Relaxed structures: Ag4Zn5Al

Films of Ag4Zn5Al were cut with (110) or (101) faces. Each has the bulk's composition, and bare surfaces. Indices refer to the conventional cell of the ordered crystal (P4/mmm). On the tetragonal axes of the simpler crystal in which Al and Ag aren't told apart, (110) is of the type {110} and (101) is of the type {501}. The in-plane lattice was held at the bulk's, and all atoms relaxed.

Ag4Zn5Al (P4/mmm), relaxed in PBEsol:
{"group": "P4/mmm", "cell": {"a": 2.783, "c": 19.698}, "sites": [["Ag", "2g", 0, 0, 0.099], ["Ag", "2g", 0, 0, 0.2978], ["Al", "1b", 0, 0, 0.5], ["Zn", "1c", 0.5, 0.5, 0], ["Zn", "2h", 0.5, 0.5, 0.1982], ["Zn", "2h", 0.5, 0.5, 0.3993]]}

The (110) surface of Ag4Zn5Al (P4/mmm), 7.9 Å film, relaxed in PBEsol:
40
Lattice="19.6983 0 0 0 3.9362 0 0 0 18.9042" pbc="T T F"
Al 9.849 1.968 6.386
Zn 7.928 0 6.514
Zn 11.77 0 6.514
Ag 2 1.968 6.542
Ag 5.891 1.968 6.51
Ag 13.807 1.968 6.51
Ag 17.698 1.968 6.542
Zn 0 0 6.642
Zn 3.951 0 6.611
Zn 15.747 0 6.611
Al 9.849 0 8.443
Ag 1.987 0 8.496
Ag 5.991 0 8.47
Ag 13.707 0 8.47
Ag 17.712 0 8.496
Zn 0 1.968 8.457
Zn 3.994 1.968 8.497
Zn 7.959 1.968 8.455
Zn 11.74 1.968 8.455
Zn 15.705 1.968 8.497
Zn 0 0 10.447
Zn 3.994 0 10.407
Zn 7.959 0 10.45
Zn 11.74 0 10.45
Zn 15.705 0 10.407
Ag 1.987 1.968 10.408
Ag 5.991 1.968 10.434
Ag 13.707 1.968 10.434
Ag 17.712 1.968 10.408
Al 9.849 1.968 10.461
Zn 0 1.968 12.262
Zn 3.951 1.968 12.293
Zn 15.747 1.968 12.293
Ag 2 0 12.362
Ag 5.891 0 12.394
Ag 13.807 0 12.394
Ag 17.698 0 12.362
Zn 7.928 1.968 12.391
Zn 11.77 1.968 12.391
Al 9.849 0 12.519

The (110) surface of Ag4Zn5Al (P4/mmm), 7.9 Å film, relaxed in r2SCAN:
40
Lattice="19.9296 0 0 0 3.9529 0 0 0 18.9042" pbc="T T F"
Al 9.965 1.976 6.375
Zn 8.065 0 6.502
Zn 11.864 0 6.502
Ag 2.043 1.976 6.529
Ag 5.995 1.976 6.483
Ag 13.935 1.976 6.483
Ag 17.886 1.976 6.529
Zn 4.022 0 6.635
Zn 15.908 0 6.635
Zn 0 0 6.673
Al 9.965 0 8.44
Zn 8.089 1.976 8.45
Zn 11.84 1.976 8.45
Ag 2.026 0 8.492
Ag 6.106 0 8.458
Ag 13.824 0 8.458
Ag 17.904 0 8.492
Zn 0 1.976 8.46
Zn 4.074 1.976 8.502
Zn 15.856 1.976 8.502
Zn 0 0 10.445
Zn 4.074 0 10.402
Zn 15.856 0 10.402
Ag 2.026 1.976 10.412
Ag 6.106 1.976 10.446
Ag 13.824 1.976 10.446
Ag 17.904 1.976 10.412
Zn 8.089 0 10.455
Zn 11.84 0 10.455
Al 9.965 1.976 10.465
Zn 0 1.976 12.231
Zn 4.022 1.976 12.27
Zn 15.908 1.976 12.27
Ag 2.043 0 12.376
Ag 5.995 0 12.421
Ag 13.935 0 12.421
Ag 17.886 0 12.376
Zn 8.065 1.976 12.402
Zn 11.864 1.976 12.402
Al 9.965 0 12.53

The (101) surface of Ag4Zn5Al (P4/mmm), 11.0 Å film, relaxed in PBEsol:
40
Lattice="19.894 0 0 0 2.7833 0 0 0 23.4779" pbc="T T F"
Zn 12.014 1.392 6.49
Ag 2.581 0 6.839
Ag 5.496 0 6.827
Al 9.863 0 7.139
Zn 7.608 1.392 7.619
Zn 16.125 1.392 7.567
Zn 0.481 1.392 7.679
Ag 13.796 0 7.933
Ag 18.217 0 8.406
Zn 4.08 1.392 8.554
Zn 11.221 1.392 9.092
Ag 1.93 0 9.73
Al 8.937 0 9.825
Ag 6.183 0 9.851
Zn 15.084 1.392 9.947
Zn 19.532 1.392 10.453
Ag 12.817 0 10.774
Ag 17.148 0 11.059
Zn 3.871 1.392 11.054
Zn 10.587 1.392 11.681
Zn 7.75 1.392 11.797
Ag 1.189 0 12.419
Zn 14.465 1.392 12.424
Ag 5.52 0 12.704
Zn 18.699 1.392 13.025
Zn 3.252 1.392 13.531
Ag 12.153 0 13.627
Al 9.4 0 13.653
Ag 16.407 0 13.748
Zn 7.115 1.392 14.386
Zn 14.256 1.392 14.924
Ag 0.119 0 15.072
Ag 4.54 0 15.545
Zn 17.856 1.392 15.799
Zn 2.211 1.392 15.911
Zn 10.728 1.392 15.859
Al 8.474 0 16.339
Ag 15.755 0 16.639
Ag 12.841 0 16.651
Zn 6.322 1.392 16.988
